Monoclinic Ba2Cu3Al from first principles

This crystal was modelled from Ba2Zn3Al (Cm) by replacing Zn by Cu.

Method
Our DFT code relaxed the cell in PBEsol, with our DFT code's soft PAW datasets, plane waves to 420 eV, Gaussian smearing of 0.1 eV. A copy was also relaxed with the machine-learned potential PET-MAD-S 1.6.

Computing times, on virtual CPUs of a shared AMD EPYC server
Method | k-points | One run
PBEsol (our DFT code) | 9×9×6 | 2.1 min on 1 CPU
r2SCAN (GPAW) | 9×9×6 | not given
TM (VASP) | 9×9×6 | not given
HSE06 (our DFT code) | 9×9×6 | 3.2 min on 8 CPUs
PET-MAD-S 1.6 | n/a | under 1 s on 1 CPU
One run is the wall time to compute the 6-atom cell from scratch, at fixed geometry with those k-points, plus any analysis of its bands, orbitals and charges, which differs between methods.

The plasma energy is the unscreened one, from the bands' slopes on the Fermi surface, which was sampled on a fine grid of its own, and not on the k-mesh. It is not the plasmon's energy, which is shifted by transitions between bands. Among metals that have been measured, Drude fits to optical data mostly come within 10% of such values for simple and noble metals. They are up to about 40% lower for transition metals and their compounds, and lower still for strongly correlated ones. The mean over directions is a root mean square. The product ρλ of resistivity and mean free path follows from the Fermi surface alone, which was sampled on a fine grid of its own, and not on the k-mesh. It assumes one mean free path λ for all electrons, and gives neither ρ nor λ by itself. The smaller it is, the less resistivity a thin film's or wire's surfaces add. As a guide to real films it is rough: among metals that have been measured, fits to resistivity against thickness match it for some, and are larger for most, at times tenfold. The mean over directions is a harmonic one.

Structure
The crystal is monoclinic (Cm). Its primitive cell in extended XYZ format, in Å:
6
Lattice="5.608 -2.142 0.1072 5.608 2.142 0.1072 -5.1449 0 5.9365" pbc="T T T"
Al 0.371 0 3.472
Cu 4.763 0 3.479
Cu 2.619 0 4.655
Cu -1.749 0 4.781
Ba 0.064 0 0.019
Ba 8.248 0 2.205

Properties
Property | PBEsol | PET-MAD-S 1.6
Formation energy (eV/atom) | −0.014 | −0.070
Volume per atom (Å³) | 24.16 | 25.28
Drude plasma energy (mean over directions), in eV | 3.23 | n/a
Resistivity times mean free path, ρλ (mean over directions), in 10⁻¹⁶ Ω m² | 19.8 | n/a

It has no band gap in PBEsol. It has none in HSE06 either.

Stability
At 0 K, PBEsol finds an imaginary vibration in a supercell of 108 atoms, which may only come from too few k-points.